Computed properties of Ta3Mo3RuPt (R3)

This crystal was modelled from Nb3Mo3RuPt (R3; itself made from Mo3Ir by substitution) by replacing Nb by Ta.

We optimised the atoms and lattice with plane-wave r2SCAN in our DFT code, keeping the symmetry. For comparison we relaxed it with PBEsol (our DFT code).

Computing times, on virtual CPUs of a shared AMD EPYC server
Method | k-points | One run
r2SCAN (our DFT code) | 8×8×8 | 80 s on 1 CPU
PBEsol (our DFT code) | 8×8×8 | 67 s on 1 CPU
LAK (VASP) | 8×8×8 | not given
HSE06 (our DFT code) | 7×7×7 | 62 s on 8 CPUs
HSE12s (our DFT code) | 7×7×7 | 82 s on 8 CPUs
One run is the wall time to compute the 8-atom cell from scratch, at fixed geometry with those k-points, plus any analysis of its bands, orbitals and charges, which differs between methods.

The resistivity is only the part that phonons cause in a perfect, ordered crystal, by the Boltzmann equation with harmonic phonons and no thermal expansion. In tests, half of 74 compounds measured 1.1 to 2 times r2SCAN's value, or 1.2 to 2.1 times PBEsol's, in part from their defects. A quarter measured more, carbides often several times as much, and a few about a third less than was computed. Spin-orbit coupling is left out, and can matter with Pt or Ta: in tests with Ta, W, Re, Ir and Pt, leaving it out put the resistivity 4 to 36% low. With a mean free path under about 3 nm a real metal's resistivity begins to saturate. That is left out, and may be why PBEsol puts titanium's and vanadium's about 25% high. Vanadium's is 60% high in r2SCAN, which makes its coupling too strong. The mean over directions is the inverse of the mean conductivity, and is near a polycrystal's value.

Trigonal, R3 (No. 146, hexagonal axes), with a = 7.138 Å, c = 8.820 Å
Ta 9b (0.2544, 0.2549, 0.251)
Mo 9b (0.4249, 0.0879, 0.083)
Ru 3a (0, 0, 0.490)
Pt 3a (0, 0, 0.007)

Property | Method and value
Formation energy (eV/atom) | r2SCAN gives −0.262, PBEsol gives −0.242
Volume per atom (Å³) | r2SCAN gives 16.22, PBEsol gives 15.94
Resistivity from phonons at 300 K (mean over directions), in μΩ cm | r2SCAN gives 105, PBEsol gives 90
Bulk modulus (GPa) | PBEsol gives 266

It has no band gap in r2SCAN, and the states at the Fermi level are mainly Mo d and Ta d. It has none in HSE06 or HSE12s either.

At 0 K, r2SCAN finds no imaginary vibration in a supercell of 64 atoms.